Relaxed structures: SrPbRu2O6

Biaxial strain was applied to SrPbRu2O6 in the (001) plane. Positive strain is tensile. The atoms and the rest of the lattice relaxed, so that the only stress is the imposed one.

SrPbRu2O6 (I-42m), -0.5% biaxial strain in the (001) plane, spin-polarized, relaxed in PBE (Quantum ESPRESSO):
{"group": "I-42m", "cell": {"a": 5.541, "c": 8.108}, "sites": [["O", "4c", 0, 0.5, 0], ["O", "8i", 0.1996, 0.1996, 0.7508], ["Pb", "2a", 0, 0, 0], ["Ru", "4d", 0, 0.5, 0.25], ["Sr", "2b", 0, 0, 0.5]]}

SrPbRu2O6 (I-42m), +0.5% biaxial strain in the (001) plane, spin-polarized, relaxed in PBE (Quantum ESPRESSO):
{"group": "I-42m", "cell": {"a": 5.596, "c": 8.035}, "sites": [["O", "4c", 0, 0.5, 0], ["O", "8i", 0.2024, 0.2024, 0.7511], ["Pb", "2a", 0, 0, 0], ["Ru", "4d", 0, 0.5, 0.25], ["Sr", "2b", 0, 0, 0.5]]}

SrPbRu2O6 (I-42m), +1% biaxial strain in the (001) plane, spin-polarized, relaxed in PBE (Quantum ESPRESSO):
{"group": "I-42m", "cell": {"a": 5.624, "c": 8.0}, "sites": [["O", "4c", 0, 0.5, 0], ["O", "8i", 0.2035, 0.2035, 0.7512], ["Pb", "2a", 0, 0, 0], ["Ru", "4d", 0, 0.5, 0.25], ["Sr", "2b", 0, 0, 0.5]]}

SrPbRu2O6 (I-42m), +1% biaxial strain in the (001) plane, other dimensions held, spin-polarized, relaxed in PBE (Quantum ESPRESSO):
{"group": "I-42m", "cell": {"a": 5.624, "c": 8.071}, "sites": [["O", "4c", 0, 0.5, 0], ["O", "8i", 0.203, 0.203, 0.7511], ["Pb", "2a", 0, 0, 0], ["Ru", "4d", 0, 0.5, 0.25], ["Sr", "2b", 0, 0, 0.5]]}
